Relaxed structures: Ti4Al2CN

In Ti4Al2CN, one Al atom in 8 was replaced by Si or Sn. All runs used one cell of 32 atoms, in which the atoms and the lattice relaxed.

Si substituting for Al in Ti4Al2CN (P-3m1), 1 in 8, relaxed in PBEsol (VASP):
{"group": "P3m1", "cell": {"a": 5.997, "c": 13.471}, "sites": [["Al", "1c", "2/3", "1/3", 0.2482], ["Al", "3d", 0.1671, 0.3342, 0.2481], ["Al", "3d", 0.5026, 0.0052, 0.7514], ["C", "1b", "1/3", "2/3", 0.5027], ["C", "3d", 0.3325, 0.1663, 0.5016], ["N", "1b", "1/3", "2/3", 0.9976], ["N", "3d", 0.3323, 0.1661, 0.9985], ["Si", "1a", 0, 0, 0.7523], ["Ti", "1a", 0, 0, 0.0828], ["Ti", "1a", 0, 0, 0.4162], ["Ti", "1c", "2/3", "1/3", 0.586], ["Ti", "1c", "2/3", "1/3", 0.9154], ["Ti", "3d", 0.0009, 0.5004, 0.0824], ["Ti", "3d", 0.0011, 0.5006, 0.4167], ["Ti", "3d", 0.1657, 0.3314, 0.9123], ["Ti", "3d", 0.1657, 0.3315, 0.5886]]}

Sn substituting for Al in Ti4Al2CN (P-3m1), 1 in 8, relaxed in PBEsol (VASP):
{"group": "P3m1", "cell": {"a": 6.024, "c": 13.595}, "sites": [["Al", "1c", "2/3", "1/3", 0.2481], ["Al", "3d", 0.1666, 0.3332, 0.2482], ["Al", "3d", 0.5002, 0.0004, 0.7518], ["C", "1b", "1/3", "2/3", 0.4981], ["C", "3d", 0.3334, 0.1667, 0.4994], ["N", "1b", "1/3", "2/3", 0.0016], ["N", "3d", 0.3334, 0.1667, 0.001], ["Sn", "1a", 0, 0, 0.7514], ["Ti", "1a", 0, 0, 0.0842], ["Ti", "1a", 0, 0, 0.4149], ["Ti", "1c", "2/3", "1/3", 0.5841], ["Ti", "1c", "2/3", "1/3", 0.917], ["Ti", "3d", 0.1679, 0.3357, 0.9176], ["Ti", "3d", 0.1681, 0.3362, 0.5832], ["Ti", "3d", 0.5002, 0.0004, 0.0845], ["Ti", "3d", 0.5003, 0.0007, 0.4145]]}
